Relaxed structures: Cu3P

One point defect at a time was put into Cu3P: Cu vacancy (site 3 of 4); Cu vacancy (site 4 of 4). The perfect cell has 24 atoms. Its lattice was held, and the atoms relaxed.

A neutral Cu vacancy (site 3 of 4) in Cu3P (P63cm), 24-atom cell, relaxed in r2SCAN:
23
Lattice="6.9089 0 0 -3.4544 5.9832 0 0 0 7.1314" pbc="T T T"
Cu 6.869 0 0.111
P 4.577 0 0.583
P 1.156 1.943 0.588
P -2.298 4.04 0.588
Cu 3.449 1.997 0.828
Cu -0.006 3.986 0.828
Cu -0.924 1.731 1.787
Cu 2.53 4.253 1.787
Cu 1.641 1.981 2.843
Cu -1.813 4.002 2.843
Cu 4.31 0 2.905
Cu 6.888 0 3.524
P 2.268 0 4.067
P 5.73 2.01 4.086
P 2.275 3.973 4.086
Cu 3.46 1.971 4.643
Cu 0.006 4.012 4.643
Cu 5.053 0 5.391
Cu 0.824 1.61 5.352
Cu 4.278 4.373 5.352
Cu 2.537 0 6.435
Cu 5.472 2.318 6.4
Cu 2.018 3.665 6.4

A neutral Cu vacancy (site 3 of 4) in Cu3P (P63cm), 24-atom cell, relaxed in PBEsol:
23
Lattice="6.8542 0 0 -3.4271 5.9359 0 0 0 7.0987" pbc="T T T"
Cu 6.817 0 0.078
P 4.55 0 0.571
P 1.159 1.915 0.581
P -2.268 4.021 0.581
Cu 3.437 1.983 0.857
Cu 0.01 3.953 0.857
Cu -0.921 1.716 1.767
Cu 2.506 4.22 1.767
Cu 1.614 1.979 2.833
Cu -1.813 3.957 2.833
Cu 4.257 0 2.879
Cu 6.83 0 3.469
P 2.245 0 4.042
P 5.67 1.994 4.062
P 2.242 3.942 4.062
Cu 3.414 1.954 4.679
Cu -0.013 3.982 4.679
Cu 5.008 0 5.342
Cu 0.827 1.599 5.303
Cu 4.254 4.337 5.303
Cu 2.514 0 6.422
Cu 5.454 2.3 6.378
Cu 2.027 3.635 6.378

A neutral Cu vacancy (site 4 of 4) in Cu3P (P63cm), 24-atom cell, relaxed in r2SCAN:
23
Lattice="6.9089 0 0 -3.4544 5.9832 0 0 0 7.1314" pbc="T T T"
Cu 6.883 0 0.047
P 1.168 1.938 0.539
P -2.287 4.045 0.539
P 4.554 0 0.552
Cu 3.483 2.035 0.916
Cu 0.028 3.948 0.916
Cu 2.003 0 1.789
Cu 5.945 1.626 1.765
Cu 2.49 4.357 1.765
Cu 4.313 0 2.91
Cu 1.265 2.306 2.865
Cu 4.72 3.677 2.865
Cu 0.016 0 3.563
P 5.764 1.969 4.103
P 2.309 4.014 4.103
P 2.309 0 4.158
Cu 3.443 2.012 4.542
Cu -0.011 3.971 4.542
Cu 4.928 0 5.39
Cu 0.977 1.564 5.363
Cu -2.477 4.419 5.363
Cu -1.324 2.305 6.409
Cu 2.13 3.678 6.409

A neutral Cu vacancy (site 4 of 4) in Cu3P (P63cm), 24-atom cell, relaxed in PBEsol:
23
Lattice="6.8542 0 0 -3.4271 5.9359 0 0 0 7.0987" pbc="T T T"
Cu 6.822 0 0.007
P 4.499 0 0.533
P 1.159 1.917 0.527
P -2.268 4.019 0.527
Cu 3.452 2.027 0.978
Cu 0.025 3.909 0.978
Cu 5.907 1.601 1.747
Cu 2.48 4.335 1.747
Cu 1.982 0 1.763
Cu 1.276 2.284 2.848
Cu 4.703 3.652 2.848
Cu 4.271 0 2.884
Cu 0.025 0 3.526
P 2.296 0 4.15
P 5.72 1.948 4.081
P 2.293 3.988 4.081
Cu 3.418 2.004 4.544
Cu -0.009 3.932 4.544
Cu 4.88 0 5.343
Cu 0.963 1.569 5.323
Cu -2.464 4.367 5.323
Cu 5.533 2.276 6.39
Cu 2.106 3.66 6.39
